Computed properties of Al5As3Se3 (Pmm2)

The starting structure is a calculated one, made by putting other elements into a structure from the Materials Project or the Crystallography Open Database and relaxing it with the learned potential PET-OMat.

Our DFT code relaxed the cell in r2SCAN, with our DFT code's soft PAW datasets, plane waves to 500 eV, Gaussian smearing of 0.02 eV. That geometry also served for the hybrid HSE06 (VASP). A copy was also relaxed with PBEsol (our DFT code).

Computing times, on virtual CPUs of a shared AMD EPYC server
Method | k-points | One run
r2SCAN (our DFT code) | 6×2×4 | 62 s on 1 CPU
PBEsol (our DFT code) | 6×2×4 | 29 s on 1 CPU
rSCAN (VASP) | 6×2×4 | not given
HSE06 (VASP) | 3×1×2 | not given
HSEsol (VASP) | 3×1×2 | not given
One run is the wall time to compute the 11-atom cell from scratch, at fixed geometry with those k-points, plus any analysis of its bands, orbitals and charges, which differs between methods.

For the thermal conductivity, force constants were fitted to randomly displaced supercells, with k-meshes of their own, for the phonons' Boltzmann equation with three-phonon, four-phonon and isotope scattering. The crystal is perfect, ordered and at its 0 K volume, and conduction and scattering by electrons are left out. With r2SCAN or PBEsol, half of about 90 measured crystals came within a fifth and nine in ten within a factor of 2, not counting the softest and most anharmonic, for which no value is given. A learned potential lacks long-range dipole forces, and is typically 10 to 25% from DFT.

The crystal is orthorhombic (Pmm2). Its primitive cell in POSCAR format:
Al5As3Se3
1.0
3.9524 0 0
0 11.8426 0
0 0 5.6614
Al As Se
5 3 3
Direct
0 0 0.0011
0 0.3418 0.011
0 0.6582 0.011
0.5 0.1691 0.5048
0.5 0.8309 0.5048
0.5 0 0.256
0 0.1722 0.7582
0 0.8278 0.7582
0 0.5 0.769
0.5 0.3403 0.2715
0.5 0.6597 0.2715

Band gap (eV): r2SCAN gives 1.67, HSE06 gives 2.13, PBEsol gives 1.13
Formation energy (eV/atom): r2SCAN gives −0.797, PBEsol gives −0.597
Volume per atom (Å³): r2SCAN gives 24.09, PBEsol gives 23.82
Mean lattice thermal conductivity at 300 K (W/(m K)): r2SCAN gives 16.2

In r2SCAN the gap is direct; the valence edge is mainly Se p.

At 0 K, r2SCAN finds no imaginary vibration at the zone centre.